Relaxed structures: Ti2MoAl

Films of Ti2MoAl with (110) faces were cut to different thicknesses. Each has the bulk's composition, and bare surfaces. The in-plane lattice was held at the bulk's, and all atoms relaxed.

The (110) surface of Ti2MoAl (P4/mmm), 6.8 Å film, relaxed in r2SCAN:
12
Lattice="6.0827 0 0 0 4.5934 0 0 0 17.556" pbc="T T F"
Al 3.041 0 6.434
Mo 0 0 6.529
Ti 1.412 2.297 6.57
Ti 4.671 2.297 6.57
Ti 1.433 0 8.778
Ti 4.65 0 8.778
Mo 0 2.297 8.778
Al 3.041 2.297 8.778
Mo 0 0 11.027
Ti 1.412 2.297 10.986
Ti 4.671 2.297 10.986
Al 3.041 0 11.122

The (110) surface of Ti2MoAl (P4/mmm), 6.8 Å film, relaxed in PBEsol:
12
Lattice="6.0412 0 0 0 4.5559 0 0 0 17.556" pbc="T T F"
Al 3.021 0 6.452
Mo 0 0 6.571
Ti 1.394 2.278 6.58
Ti 4.647 2.278 6.58
Ti 1.425 0 8.778
Ti 4.617 0 8.778
Mo 0 2.278 8.778
Al 3.021 2.278 8.778
Mo 0 0 10.985
Ti 1.394 2.278 10.976
Ti 4.647 2.278 10.976
Al 3.021 0 11.104

The (110) surface of Ti2MoAl (P4/mmm), 6.8 Å film, relaxed in r2SCAN+SOC:
12
Lattice="6.0853 0 0 0 4.5927 0 0 0 17.556" pbc="T T F"
Al 3.043 0 6.437
Mo 0 0 6.528
Ti 1.412 2.296 6.569
Ti 4.673 2.296 6.569
Ti 1.433 0 8.778
Ti 4.652 0 8.778
Mo 0 2.296 8.778
Al 3.043 2.296 8.778
Mo 0 0 11.028
Ti 1.412 2.296 10.987
Ti 4.673 2.296 10.987
Al 3.043 0 11.119

The (110) surface of Ti2MoAl (P4/mmm), 9.1 Å film, relaxed in r2SCAN:
16
Lattice="6.0827 0 0 0 4.5934 0 0 0 19.8339" pbc="T T F"
Al 3.041 0 6.385
Mo 0 0 6.506
Ti 1.419 2.297 6.577
Ti 4.664 2.297 6.577
Ti 1.43 0 8.73
Ti 4.652 0 8.73
Mo 0 2.297 8.773
Al 3.041 2.297 8.831
Al 3.041 0 11.003
Mo 0 0 11.06
Ti 1.43 2.297 11.104
Ti 4.652 2.297 11.104
Ti 1.419 0 13.257
Ti 4.664 0 13.257
Mo 0 2.297 13.328
Al 3.041 2.297 13.449

The (110) surface of Ti2MoAl (P4/mmm), 9.1 Å film, relaxed in PBEsol:
16
Lattice="6.0412 0 0 0 4.5559 0 0 0 19.8339" pbc="T T F"
Al 3.021 0 6.428
Mo 0 0 6.572
Ti 1.395 2.278 6.587
Ti 4.646 2.278 6.587
Ti 1.424 0 8.75
Ti 4.617 0 8.75
Mo 0 2.278 8.785
Al 3.021 2.278 8.819
Mo 0 0 11.049
Al 3.021 0 11.015
Ti 1.424 2.278 11.084
Ti 4.617 2.278 11.084
Ti 1.395 0 13.247
Ti 4.646 0 13.247
Mo 0 2.278 13.262
Al 3.021 2.278 13.406

The (110) surface of Ti2MoAl (P4/mmm), 9.1 Å film, relaxed in r2SCAN+SOC:
16
Lattice="6.0853 0 0 0 4.5927 0 0 0 19.8339" pbc="T T F"
Al 3.043 0 6.383
Mo 0 0 6.508
Ti 1.42 2.296 6.576
Ti 4.665 2.296 6.576
Ti 1.431 0 8.73
Ti 4.654 0 8.73
Mo 0 2.296 8.774
Al 3.043 2.296 8.831
Al 3.043 0 11.003
Mo 0 0 11.06
Ti 1.431 2.296 11.104
Ti 4.654 2.296 11.104
Ti 1.42 0 13.258
Ti 4.665 0 13.258
Mo 0 2.296 13.326
Al 3.043 2.296 13.451

The (110) surface of Ti2MoAl (P4/mmm), 11.4 Å film, relaxed in r2SCAN:
20
Lattice="6.0827 0 0 0 4.5934 0 0 0 22.1119" pbc="T T F"
Al 3.041 0 6.398
Mo 0 0 6.501
Ti 1.412 2.297 6.555
Ti 4.671 2.297 6.555
Ti 1.43 0 8.744
Ti 4.652 0 8.744
Mo 0 2.297 8.761
Al 3.041 2.297 8.793
Mo 0 0 11.056
Al 3.041 0 11.056
Ti 1.433 2.297 11.056
Ti 4.65 2.297 11.056
Al 3.041 2.297 13.318
Ti 1.43 0 13.368
Ti 4.652 0 13.368
Mo 0 2.297 13.351
Mo 0 0 15.611
Ti 1.412 2.297 15.557
Ti 4.671 2.297 15.557
Al 3.041 0 15.714

The (110) surface of Ti2MoAl (P4/mmm), 11.4 Å film, relaxed in PBEsol:
20
Lattice="6.0412 0 0 0 4.5559 0 0 0 22.1119" pbc="T T F"
Al 3.021 0 6.445
Mo 0 0 6.581
Ti 1.39 2.278 6.576
Ti 4.651 2.278 6.576
Ti 1.424 0 8.768
Ti 4.617 0 8.768
Mo 0 2.278 8.789
Al 3.021 2.278 8.798
Mo 0 0 11.056
Al 3.021 0 11.056
Ti 1.426 2.278 11.056
Ti 4.615 2.278 11.056
Ti 1.424 0 13.344
Ti 4.617 0 13.344
Mo 0 2.278 13.323
Al 3.021 2.278 13.313
Mo 0 0 15.531
Ti 1.39 2.278 15.536
Ti 4.651 2.278 15.536
Al 3.021 0 15.667

The (110) surface of Ti2MoAl (P4/mmm), 11.4 Å film, relaxed in r2SCAN+SOC:
20
Lattice="6.0853 0 0 0 4.5927 0 0 0 22.1119" pbc="T T F"
Al 3.043 0 6.4
Mo 0 0 6.505
Ti 1.412 2.296 6.554
Ti 4.673 2.296 6.554
Ti 1.431 0 8.745
Ti 4.654 0 8.745
Mo 0 2.296 8.762
Al 3.043 2.296 8.792
Mo 0 0 11.056
Al 3.043 0 11.056
Ti 1.434 2.296 11.056
Ti 4.652 2.296 11.056
Mo 0 2.296 13.35
Al 3.043 2.296 13.32
Ti 1.431 0 13.367
Ti 4.654 0 13.367
Mo 0 0 15.607
Ti 1.412 2.296 15.558
Ti 4.673 2.296 15.558
Al 3.043 0 15.712

The (110) surface of Ti2MoAl (P4/mmm), 13.7 Å film, relaxed in r2SCAN:
24
Lattice="6.0827 0 0 0 4.5934 0 0 0 24.3899" pbc="T T F"
Al 3.041 0 6.351
Mo 0 0 6.479
Ti 1.424 2.297 6.563
Ti 4.658 2.297 6.563
Ti 1.431 0 8.716
Ti 4.652 0 8.716
Mo 0 2.297 8.753
Al 3.041 2.297 8.811
Mo 0 0 11.034
Al 3.041 0 11.009
Ti 1.431 2.297 11.074
Ti 4.652 2.297 11.074
Ti 1.431 0 13.316
Ti 4.652 0 13.316
Mo 0 2.297 13.356
Al 3.041 2.297 13.381
Mo 0 0 15.637
Al 3.041 0 15.579
Ti 1.431 2.297 15.673
Ti 4.652 2.297 15.673
Ti 1.424 0 17.827
Ti 4.658 0 17.827
Mo 0 2.297 17.91
Al 3.041 2.297 18.038

The (110) surface of Ti2MoAl (P4/mmm), 13.7 Å film, relaxed in PBEsol:
24
Lattice="6.0412 0 0 0 4.5559 0 0 0 24.3899" pbc="T T F"
Al 3.021 0 6.433
Mo 0 0 6.58
Ti 1.393 2.278 6.584
Ti 4.648 2.278 6.584
Ti 1.424 0 8.761
Ti 4.617 0 8.761
Mo 0 2.278 8.792
Al 3.021 2.278 8.814
Al 3.021 0 11.036
Mo 0 0 11.053
Ti 1.422 2.278 11.075
Ti 4.62 2.278 11.075
Ti 1.422 0 13.315
Ti 4.62 0 13.315
Mo 0 2.278 13.337
Al 3.021 2.278 13.354
Mo 0 0 15.598
Al 3.021 0 15.576
Ti 1.424 2.278 15.629
Ti 4.617 2.278 15.629
Ti 1.393 0 17.806
Ti 4.648 0 17.806
Mo 0 2.278 17.81
Al 3.021 2.278 17.957

The (110) surface of Ti2MoAl (P4/mmm), 13.7 Å film, relaxed in r2SCAN+SOC:
24
Lattice="6.0853 0 0 0 4.5927 0 0 0 24.3899" pbc="T T F"
Al 3.043 0 6.357
Mo 0 0 6.485
Ti 1.423 2.296 6.559
Ti 4.663 2.296 6.559
Ti 1.431 0 8.719
Ti 4.654 0 8.719
Mo 0 2.296 8.755
Al 3.043 2.296 8.808
Mo 0 0 11.035
Al 3.043 0 11.011
Ti 1.431 2.296 11.073
Ti 4.654 2.296 11.073
Ti 1.431 0 13.317
Ti 4.654 0 13.317
Mo 0 2.296 13.355
Al 3.043 2.296 13.379
Mo 0 0 15.635
Al 3.043 0 15.582
Ti 1.431 2.296 15.671
Ti 4.654 2.296 15.671
Ti 1.423 0 17.831
Ti 4.663 0 17.831
Mo 0 2.296 17.904
Al 3.043 2.296 18.033
